Relaxed structures: K3LiGe4

In K3LiGe4, every K atom was replaced by Na, Rb or Cs. Each began in the structure of K3LiGe4, and the atoms and the lattice relaxed within its symmetry.

Rb3LiGe4 (Pnma), held on the lattice of K3LiGe4, relaxed in PBEsol (GPAW):
{"group": "Pnma", "cell": {"a": 7.635, "b": 9.748, "c": 12.326}, "sites": [["Ge", "4c", 0.0009, 0.25, 0.0859], ["Ge", "4c", 0.1269, 0.25, 0.8917], ["Ge", "8d", 0.2106, 0.6222, 0.5454], ["Li", "4a", 0, 0, 0], ["Rb", "4c", 0.151, 0.25, 0.603], ["Rb", "8d", 0.1509, 0.0532, 0.303]]}
